Tetragonal CsAgOsO4 from first principles

CsAgOsO4 was modelled from RbNaOsO4 (I-4) by replacing Rb by Cs, then replacing Na by Ag.

How was it computed?
r2SCAN: meta-GGA DFT (our DFT code), gave the structure
HSE06: hybrid DFT (Quantum ESPRESSO), at the r2SCAN geometry
PBEsol: plane-wave DFT (our DFT code), relaxed for itself

Computing times, on virtual CPUs of a shared AMD EPYC server
Method | k-points | One run
r2SCAN (our DFT code) | 6×6×6 | 55 s on 1 CPU
PBEsol (our DFT code) | 6×6×6 | 24 s on 1 CPU
SCAN+rVV10 (VASP) | 6×6×6 | not given
r2SCAN+D3(BJ) (our DFT code) | 6×6×6 | 26 s on 1 CPU
HSE06 (Quantum ESPRESSO) | 3×3×3 | not given
DD-RSH-CAM (our DFT code) | 3×3×3 | 40 s on 1 CPU
One run is the wall time to compute the 7-atom cell from scratch, at fixed geometry with those k-points, plus any analysis of its bands, orbitals and charges, which differs between methods. One run of DD-RSH-CAM (our DFT code) leaves out the run for its permittivity.

The HSE06 k-mesh misses a band edge, which was reached by a step of 0.25 eV along the r2SCAN bands. Spin-orbit coupling is left out of the properties listed below, though the crystal holds Os.

Where are the atoms?
The crystal is tetragonal (I-4). Its primitive cell in JSON:
{"lattice_angstrom": [[-3.1895, -3.9315, -3.1895], [3.1895, -3.9315, 3.1895], [-3.1895, 3.9315, 3.1895]], "species": ["O", "O", "O", "O", "Ag", "Cs", "Os"], "fractional": [[0.9411, 0.5585, 0.1452], [0.2041, 0.0589, 0.6174], [0.4133, 0.7959, 0.8548], [0.4415, 0.5867, 0.3826], [0.5, 0.5, 0.0], [0.0, 0.0, 0.0], [0.25, 0.75, 0.5]]}

What does the calculation predict?
Property | Method and value
Band gap (eV) | r2SCAN gives 0.95, HSE06 gives 1.98, PBEsol gives 0.68
Formation energy (eV/atom) | r2SCAN gives −1.010, PBEsol gives −0.912
Volume per atom (Å³) | r2SCAN gives 22.85, PBEsol gives 22.30
Bulk modulus (GPa) | PBEsol gives 19

In r2SCAN the gap is direct; the valence edge is mainly O p and Os d; the conduction edge is mainly Os d and O p. In VASP, PBEsol gives a band gap of 0.59 eV (while in our DFT code it gives 0.68 eV). The hybrid DD-RSH-CAM in our DFT code disagrees on the band gap, giving 3.66 eV.

What is known of its stability?
At 0 K, r2SCAN finds no imaginary vibration at the zone centre.